Cubic Pb3P4 from first principles

This crystal was derived from Ge3P4 (P-43m) by replacing Ge by Pb.

Method
We optimised the atoms and lattice with plane-wave r2SCAN in VASP, keeping the symmetry. For comparison we relaxed it with the hybrid HSE06 (VASP) and PBEsol (VASP).

Computing times, on virtual CPUs of a shared AMD EPYC server
Method | k-points | One run
r2SCAN (VASP) | 8×8×8 | 2.8 min on 2 CPUs
PBEsol (VASP) | 8×8×8 | 2 min on 1 CPU
OFR2 (VASP) | 8×8×8 | 2.1 min on 2 CPUs
revTPSS (VASP) | 8×8×8 | 2.2 min on 2 CPUs
HSE06 (VASP) | 3×3×3 | 2 min on 16 CPUs
One run is the wall time to compute the 7-atom cell from scratch, at fixed geometry with those k-points, plus any analysis of its bands, orbitals and charges, which differs between methods. Semilocal runs correct the energies, forces and stresses of HSE06 (VASP) for a coarse k-mesh, and a single run's time leaves them out.

Spin-orbit coupling is left out of the properties listed below, though the crystal holds Pb. The formation energy's elemental references include orthorhombic P. The HSE06 k-mesh is coarse, which can put its gap about 0.05 eV off. A review of the runs doubts the volume per atom, band gap and formation energy from LDA (SIESTA) and PBEsol+D3 (GPAW), as this method may have relaxed the cell to another structure than the given one.

Structure
The crystal is cubic (P-43m). Its primitive cell in JSON:
{"lattice_angstrom": [[5.7823, 0.0, 0.0], [0.0, 5.7823, 0.0], [0.0, 0.0, 5.7823]], "species": ["P", "P", "P", "P", "Pb", "Pb", "Pb"], "fractional": [[0.2142, 0.2142, 0.2142], [0.2142, 0.7858, 0.7858], [0.7858, 0.7858, 0.2142], [0.7858, 0.2142, 0.7858], [0.0, 0.5, 0.5], [0.5, 0.0, 0.5], [0.5, 0.5, 0.0]]}

Properties
Property | r2SCAN | HSE06 | PBEsol
Band gap (eV) | 0.21 | 0.57 | 0.00
Formation energy (eV/atom) | 0.334 | 0.395 | 0.392
Volume per atom (Å³) | 27.62 | 27.10 | 25.71
Bulk modulus (GPa) | 35 | n/a | 22

The r2SCAN gap is so narrow that the bands may be crossed or inverted. PBEsol+D3 in the program GPAW disagrees on the volume per atom, giving 23.73 Å³.

Stability
At 0 K, PBEsol finds no imaginary vibration at the zone centre, though local-orbital LDA in the program SIESTA finds a vibration that is very soft or unstable. In r2SCAN it is unstable against its elements.